Relaxed structures: SrNi2Si2

Films of SrNi2Si2 with (101) faces were cut to different thicknesses. Each has the bulk's composition, and bare surfaces. Indices refer to the conventional cell of the ordered crystal (I4/mmm). The in-plane lattice was held at the bulk's, and all atoms relaxed.

The (101) surface of SrNi2Si2 (I4/mmm), 3.7 Å film, relaxed in r2SCAN:
5
Lattice="4.0487 0 0 -2.0243 5.4939 0 0 0 15.6978" pbc="T T F"
Si 0 4.521 6.386
Ni 2.024 4.192 7.106
Sr 0 1.558 7.849
Ni 0 4.419 8.592
Si 2.024 4.09 9.312

The (101) surface of SrNi2Si2 (I4/mmm), 3.7 Å film, relaxed in PBEsol:
5
Lattice="4.0334 0 0 -2.0167 5.3553 0 0 0 15.6978" pbc="T T F"
Si 0 4.412 6.375
Ni 2.017 4.065 7.11
Sr 0 1.519 7.849
Ni 0 4.329 8.588
Si 2.017 3.982 9.323

The (101) surface of SrNi2Si2 (I4/mmm), 7.5 Å film, relaxed in r2SCAN:
10
Lattice="4.0487 0 0 -2.0243 5.4939 0 0 0 19.4342" pbc="T T F"
Si 0 4.56 6.635
Ni 2.024 4.061 7.292
Sr 0 1.538 7.441
Ni 0 4.628 8.933
Si 2.024 3.525 9.415
Si 2.024 1.151 10.019
Ni 0 0.048 10.501
Sr 0 3.138 11.993
Ni 2.024 0.614 12.142
Si 0 0.116 12.799

The (101) surface of SrNi2Si2 (I4/mmm), 7.5 Å film, relaxed in PBEsol:
10
Lattice="4.0334 0 0 -2.0167 5.3553 0 0 0 19.4342" pbc="T T F"
Si 0 4.457 6.598
Ni 2.017 3.936 7.261
Sr 0 1.49 7.487
Ni 0 4.506 8.896
Si 2.017 3.445 9.401
Si 2.017 1.112 10.034
Ni 0 0.051 10.539
Sr 0 3.068 11.947
Ni 2.017 0.621 12.173
Si 0 0.1 12.836

The (101) surface of SrNi2Si2 (I4/mmm), 11.2 Å film, relaxed in r2SCAN:
15
Lattice="4.0487 0 0 -2.0243 5.4939 0 0 0 23.1706" pbc="T T F"
Si 0 4.585 6.547
Ni 2.024 4.112 7.184
Sr 0 1.563 7.544
Ni 0 4.668 8.829
Si 2.024 3.602 9.309
Si 2.024 1.031 10.22
Ni 2.024 5.481 10.623
Sr 0 3.117 11.585
Ni 2.024 0.753 12.548
Si 2.024 5.203 12.951
Si 2.024 2.632 13.862
Ni 0 1.566 14.342
Sr 0 4.671 15.626
Ni 2.024 2.122 15.986
Si 0 1.649 16.624

The (101) surface of SrNi2Si2 (I4/mmm), 11.2 Å film, relaxed in PBEsol:
15
Lattice="4.0334 0 0 -2.0167 5.3553 0 0 0 23.1706" pbc="T T F"
Si 0 4.47 6.55
Ni 2.017 3.971 7.199
Sr 0 1.499 7.569
Ni 0 4.531 8.833
Si 2.017 3.47 9.331
Si 2.017 1.029 10.21
Ni 2.017 5.342 10.644
Sr 0 3.038 11.585
Ni 2.017 0.735 12.527
Si 2.017 5.048 12.961
Si 2.017 2.607 13.839
Ni 0 1.545 14.337
Sr 0 4.578 15.602
Ni 2.017 2.105 15.972
Si 0 1.606 16.62
